Cubic Sn2HfNbO6 from first principles

Sn2HfNbO6 was modelled from Pb2HfTiO6 (Fm-3m; itself made from PbTiO3 by substitution) by replacing Pb by Sn, then replacing Ti by Nb.

Method
The geometry is from PBEsol (VASP, 520 eV cutoff) under symmetry constraints. Values from the machine-learned potential MACE-MPA-0 follow a separate relaxation.

Computing times, on virtual CPUs of a shared server
Method | k-points | One run
PBEsol (VASP) | 6×6×6 | 2.8 min on 1 CPU
r2SCAN (VASP) | 6×6×6 | 10 min on 1 CPU
MACE-MPA-0 | n/a | under 1 s on 1 CPU
One run is the wall time to compute the 10-atom cell from scratch, at fixed geometry with those k-points, plus any analysis of its bands, orbitals and charges, which differs between methods.

A machine-learned potential finds that this structure, once disturbed, distorts and gains at least 59 meV per atom. The density of states is a broadened average over interpolated bands, and can be 20% or more from the value at the Fermi level itself.

Structure
data_Sn2HfNbO6
_symmetry_space_group_name_H-M 'Fm-3m'
_symmetry_Int_Tables_number 225
_cell_length_a 8.119
_cell_length_b 8.119
_cell_length_c 8.119
_cell_angle_alpha 90
_cell_angle_beta 90
_cell_angle_gamma 90
loop_
_atom_site_label
_atom_site_fract_x
_atom_site_fract_y
_atom_site_fract_z
O1 0 0 0.2459
Nb1 0 0 0
Hf1 0 0 0.5
Sn1 0.25 0.25 0.25

Properties
Property | Method and value
Formation energy (eV/atom) | PBEsol gives −2.255, MACE-MPA-0 gives −2.266
Volume per atom (Å³) | PBEsol gives 13.38, MACE-MPA-0 gives 14.03
Density of states at E_F (states/eV per atom) | PBEsol gives 0.43

It has no band gap in PBEsol, and the states at the Fermi level are mainly Nb d and Sn p.

Stability
At 0 K, MACE-MPA-0 finds it unstable against strain.